Magnetic moments of Mn9FeGa16 (R3m)

The starting structure is that of Mn5Al8 (R3m), with the Mn on one of its sites replaced by Fe, and Al replaced by Ga.

VASP relaxed the atoms and the lattice in PBE, with PBE PAW potentials (Mn_pv, Fe_pv, Ga_d), a 520 eV cutoff, Gaussian smearing of 0.1 eV and 4×4×4 k-points along the computed cell's own vectors. The spins are collinear and spin–orbit coupling is left out, so no moment has an orbital part. An atom's moment is the part within a sphere round it, so the atoms' moments needn't add up to the cell's. In a test, such moments on V to Ni lay typically 0.2 to 0.4 μB from measured ordered moments.

Computing times, on virtual CPUs of a shared Intel Xeon server
Method | k-points | Work | Runs | Total CPU time
PBE (VASP) | 4×4×4 | 1 cell of 26 atoms, relaxed | 6 | 68 h
A total includes any relaxation, mostly from another method's geometry, and further runs for band edges, spin states, other properties or references, whose cells and meshes can differ.

The PBE formation energy is against the pure elements, each relaxed by the same method, and has no fitted corrections. In a test on known compounds, such values lay typically 0.05 eV per atom from measured enthalpies, and over 0.18 in one case of ten. It doesn't show whether the crystal is stable against other compounds.

Net spin moment of the 26-atom cell: PBE gives 1.67 μB
Formation energy: PBE gives −0.030 eV/atom
Volume: PBE gives 14.50 Å³ per atom

In PBE the state given has antiparallel spins that don't cancel, and no gap or one of under 0.1 eV. Its spins started with sizes of 4 μB on Mn and 3 μB on Fe. The crystal was first relaxed from a start with parallel spins, and one other pattern of signs was then tried at that geometry. That ended with much the same moments as the first. An order that wasn't tried may lie lower. The relaxation kept the symmetry of the atoms and their starting spins. Any distortions of under 0.02 Å were then averaged out.

The crystal is trigonal (R3m). Its 26-atom cell in fractional coordinates:
a, b, c = 7.847, 7.847, 7.847 Å; α, β, γ = 109.11°, 109.11°, 109.11°
Mn 0.7921 0.0009 0.0009
Mn 0.0009 0.0009 0.7921
Mn 0.0009 0.7921 0.0009
Mn 0.3185 0.9875 0.9875
Mn 0.9875 0.9875 0.3185
Mn 0.9875 0.3185 0.9875
Mn 0.0213 0.3732 0.3732
Mn 0.3732 0.3732 0.0213
Mn 0.3732 0.0213 0.3732
Fe 0.1638 0.1638 0.1638
Ga 0.6826 0.6826 0.6826
Ga 0.0097 0.6478 0.6478
Ga 0.6478 0.6478 0.0097
Ga 0.6478 0.0097 0.6478
Ga 0.5577 0.334 0.334
Ga 0.334 0.334 0.5577
Ga 0.334 0.5577 0.334
Ga 0.3936 0.7486 0.7486
Ga 0.7486 0.7486 0.3936
Ga 0.7486 0.3936 0.7486
Ga 0.0366 0.6646 0.2661
Ga 0.6646 0.2661 0.0366
Ga 0.2661 0.0366 0.6646
Ga 0.0366 0.2661 0.6646
Ga 0.2661 0.6646 0.0366
Ga 0.6646 0.0366 0.2661

Spin moments in μB, in the same order of atoms:
PBE: 1.42 1.42 1.42 2.06 2.06 2.06 −2.58 −2.58 −2.58 −1.44 0.01 0.03 0.03 0.03 0.05 0.05 0.05 −0.01 −0.01 −0.01 0.01 0.01 0.01 0.01 0.01 0.01